Crystal record: TlKCdO2 (I4mm)

This crystal was built from RbKCdO2 (I4mm) by replacing Rb by Tl.

Structure relaxed by HSE06 in the program VASP. Also run on that structure: RPA@r2SCAN (VASP). Relaxed separately: r2SCAN (VASP) and the machine-learned potential SevenNet-l3i5+D3(BJ).

Computing times, on virtual CPUs of a shared AMD EPYC server
Method | k-points | One run
HSE06 (VASP) | 4×4×4 | 10 min on 8 CPUs
r2SCAN (VASP) | 6×6×6 | 2.1 min on 1 CPU
SCAN+rVV10 (VASP) | 6×6×6 | 2.7 min on 1 CPU
TPSS (VASP) | 6×6×6 | 3.2 min on 1 CPU
HSE03 (VASP) | 3×3×3 | 2.8 min on 2 CPUs
RPA@r2SCAN (VASP) | n/a | 2 h on 16 CPUs
SevenNet-l3i5+D3(BJ) | n/a | under 1 s on 1 CPU
One run is the wall time to compute the 5-atom cell from scratch, at fixed geometry with those k-points, plus any analysis of its bands, orbitals and charges, which differs between methods. Semilocal runs correct the energies, forces and stresses of HSE06 (VASP) for a coarse k-mesh, and a single run's time leaves them out. The RPA's time for a cell covers about twenty starts of its program, on the primitive cell and several k-meshes, which count as one run.

A machine-learned potential finds that this structure, once disturbed, distorts and gains at least 57 meV per atom. Spin-orbit coupling is left out of the properties listed below, though the crystal holds Tl. The RPA's numerical error is about 5 meV per atom in a crystal with a clear gap and 15 in one without, or at times three times that, so it doesn't resolve smaller differences. The HSE06 k-mesh is coarse, which can put its gap about 0.05 eV off.

The crystal is tetragonal (I4mm). Its primitive cell in fractional coordinates:
a, b, c = 4.111, 4.111, 7.221 Å; α, β, γ = 106.54°, 73.46°, 90°
O 0.5214 0.4786 0.9572
O 0.8207 0.1793 0.3586
K 0.3355 0.6645 0.329
Tl 0.003 0.997 0.994
Cd 0.6703 0.3297 0.6593

K has 5 O at 2.46 to 2.91 Å; Tl has 5 O at 2.41 to 2.92 Å.

Property | HSE06 | r2SCAN | RPA@r2SCAN | SevenNet-l3i5+D3(BJ)
Band gap (eV) | 1.89 | 1.21 | n/a | n/a
Formation energy (eV/atom) | −0.755 | −0.922 | −0.909 | −0.846
Volume per atom (Å³) | 22.35 | 21.41 | n/a | 22.01
Harmonic-mean hole mass (m_e) | n/a | 0.60 | n/a | n/a

In HSE06 the valence edge is mainly O p and Tl s.

At 0 K, SevenNet-l3i5+D3(BJ) finds it unstable, with imaginary vibration at the zone centre (down to 112i cm⁻¹).